Relaxed structures: W2AlC

Shear strain was applied to W2AlC between [11-20] and [0001]. The strain is the decrease of the right angle between them, in hundredths of a radian. Only the atoms relaxed in the strained cells.

W2AlC (P63/mmc), +1.12% shear strain between [11-20] and [0001], relaxed in r2SCAN:
{"group": "C2/c", "cell": {"a": 2.982, "b": 5.166, "c": 13.671, "beta": 90.64}, "sites": [["Al", "4e", 0, 0.3336, 0.75], ["C", "4a", 0, 0, 0], ["W", "8f", 0.003, 0.3333, 0.0908]]}

W2AlC (P63/mmc), +1.12% shear strain between [11-20] and [0001], relaxed in PBEsol:
{"group": "C2/c", "cell": {"a": 2.978, "b": 5.158, "c": 13.6, "beta": 90.64}, "sites": [["Al", "4e", 0, 0.3336, 0.75], ["C", "4a", 0, 0, 0], ["W", "8f", 0.0031, 0.3333, 0.0904]]}

W2AlC (P63/mmc), +1.12% shear strain between [11-20] and [0001], relaxed in HSE06:
{"group": "C2/c", "cell": {"a": 2.992, "b": 5.182, "c": 13.533, "beta": 90.64}, "sites": [["Al", "4e", 0, 0.3336, 0.75], ["C", "4a", 0, 0, 0], ["W", "8f", 0.0032, 0.3333, 0.0894]]}

W2AlC (P63/mmc), +2.25% shear strain between [11-20] and [0001], relaxed in r2SCAN:
{"group": "C2/c", "cell": {"a": 2.983, "b": 5.166, "c": 13.672, "beta": 91.29}, "sites": [["Al", "4e", 0, 0.3343, 0.75], ["C", "4a", 0, 0, 0], ["W", "8f", 0.0062, 0.3333, 0.0908]]}

W2AlC (P63/mmc), +2.25% shear strain between [11-20] and [0001], relaxed in PBEsol:
{"group": "C2/c", "cell": {"a": 2.978, "b": 5.158, "c": 13.601, "beta": 91.29}, "sites": [["Al", "4e", 0, 0.3343, 0.75], ["C", "4a", 0, 0, 0], ["W", "8f", 0.0064, 0.3333, 0.0904]]}

W2AlC (P63/mmc), +2.25% shear strain between [11-20] and [0001], relaxed in HSE06:
{"group": "C2/c", "cell": {"a": 2.992, "b": 5.182, "c": 13.533, "beta": 91.29}, "sites": [["Al", "4e", 0, 0.3343, 0.75], ["C", "4a", 0, 0, 0], ["W", "8f", 0.0065, 0.3333, 0.0894]]}

W2AlC (P63/mmc), +3.38% shear strain between [11-20] and [0001], relaxed in r2SCAN:
{"group": "C2/c", "cell": {"a": 2.983, "b": 5.166, "c": 13.673, "beta": 91.94}, "sites": [["Al", "4e", 0, 0.3355, 0.75], ["C", "4a", 0, 0, 0], ["W", "8f", 0.0096, 0.3333, 0.0908]]}

W2AlC (P63/mmc), +3.38% shear strain between [11-20] and [0001], relaxed in PBEsol:
{"group": "C2/c", "cell": {"a": 2.979, "b": 5.158, "c": 13.602, "beta": 91.94}, "sites": [["Al", "4e", 0, 0.3355, 0.75], ["C", "4a", 0, 0, 0], ["W", "8f", 0.0098, 0.3333, 0.0903]]}

W2AlC (P63/mmc), +3.38% shear strain between [11-20] and [0001], relaxed in HSE06:
{"group": "C2/c", "cell": {"a": 2.992, "b": 5.182, "c": 13.534, "beta": 91.94}, "sites": [["Al", "4e", 0, 0.3354, 0.75], ["C", "4a", 0, 0, 0], ["W", "8f", 0.0101, 0.3332, 0.0894]]}
